Relaxed structures: Sr2RuO4

Biaxial strain was applied to Sr2RuO4 in the (100) plane. Positive strain is tensile. The atoms and the rest of the lattice relaxed, so that the only stress is the imposed one.

Sr2RuO4 (I4/mmm), spin-polarized, unstable to distortion according to a learned potential, relaxed in PBE:
{"group": "I4/mmm", "cell": {"a": 3.88, "c": 12.88}, "sites": [["O", "4c", 0, 0.5, 0], ["O", "4e", 0, 0, 0.1625], ["Ru", "2a", 0, 0, 0], ["Sr", "4e", 0, 0, 0.3524]]}

Sr2RuO4 (I4/mmm), +1% biaxial strain in the (100) plane, spin-polarized, relaxed in PBE:
{"group": "Immm", "cell": {"a": 3.846, "b": 3.919, "c": 13.009}, "sites": [["O", "2b", 0, 0.5, 0.5], ["O", "2d", 0, 0.5, 0], ["O", "4i", 0, 0, 0.1619], ["Ru", "2a", 0, 0, 0], ["Sr", "4i", 0, 0, 0.3523]]}

Sr2RuO4 (I4/mmm), +2% biaxial strain in the (100) plane, spin-polarized, relaxed in PBE:
{"group": "Immm", "cell": {"a": 3.817, "b": 3.958, "c": 13.138}, "sites": [["O", "2b", 0, 0.5, 0.5], ["O", "2d", 0, 0.5, 0], ["O", "4i", 0, 0, 0.1613], ["Ru", "2a", 0, 0, 0], ["Sr", "4i", 0, 0, 0.3523]]}

Sr2RuO4 (I4/mmm), +3% biaxial strain in the (100) plane, spin-polarized, relaxed in PBE:
{"group": "Immm", "cell": {"a": 3.792, "b": 3.996, "c": 13.267}, "sites": [["O", "2b", 0, 0.5, 0.5], ["O", "2d", 0, 0.5, 0], ["O", "4i", 0, 0, 0.1606], ["Ru", "2a", 0, 0, 0], ["Sr", "4i", 0, 0, 0.3525]]}

Sr2RuO4 (I4/mmm), +3% biaxial strain in the (100) plane, other dimensions held, spin-polarized, relaxed in PBE:
{"group": "Immm", "cell": {"a": 3.88, "b": 3.996, "c": 13.267}, "sites": [["O", "2b", 0, 0.5, 0.5], ["O", "2d", 0, 0.5, 0], ["O", "4i", 0, 0, 0.1602], ["Ru", "2a", 0, 0, 0], ["Sr", "4i", 0, 0, 0.3531]]}
